Computed properties of BiVSe4 (Pnna)

BiVSe4 was modelled from BiTaO4 (Pnna) by replacing O by Se, then replacing Ta by V.

How was it computed?
PBEsol: plane-wave DFT (GPAW), gave the structure
SevenNet-l3i5: machine-learned potential, relaxed for itself
r2SCAN: meta-GGA DFT (VASP), at the PBEsol geometry

Computing times, on virtual CPUs of a shared Intel Xeon server
Method | k-points | One run
PBEsol (GPAW) | 4×2×5 | 7.7 min on 8 CPUs
r2SCAN (VASP) | 4×2×5 | not given
HSE06 (VASP) | 2×1×3 | not given
SevenNet-l3i5 | n/a | under 1 s on 1 CPU
One run is the wall time to compute the 24-atom cell from scratch, at fixed geometry with those k-points, plus any analysis of its bands, orbitals and charges, which differs between methods.

The density of states is a broadened average over interpolated bands, and can be 20% or more from the value at the Fermi level itself. The spins were started parallel, and another order may lie lower.

Where are the atoms?
Orthorhombic, Pnna (No. 52), with a = 7.184 Å, b = 14.761 Å, c = 5.297 Å
Se 8e (0.961, 0.1237, 0.051), 8e (0.230, 0.1805, 0.510)
V 4d (0.474, 1/4, 1/4)
Bi 4c (1/4, 0, 0.224)

What does the calculation predict?
Property | Method and value
Formation energy (eV/atom) | PBEsol gives −0.320, SevenNet-l3i5 gives −0.284
Spin moment per atom (μB) | PBEsol gives 0.02, r2SCAN gives 0.11
Volume per atom (Å³) | PBEsol gives 23.40, SevenNet-l3i5 gives 25.22
Density of states within 0.4 eV of E_F (states/eV per atom) | PBEsol gives 0.56, r2SCAN gives 0.53

It has no band gap in PBEsol, and the states at the Fermi level are mainly V d and Se p.

What is known of its stability?
At 0 K, SevenNet-l3i5 finds a vibration that is very soft or unstable.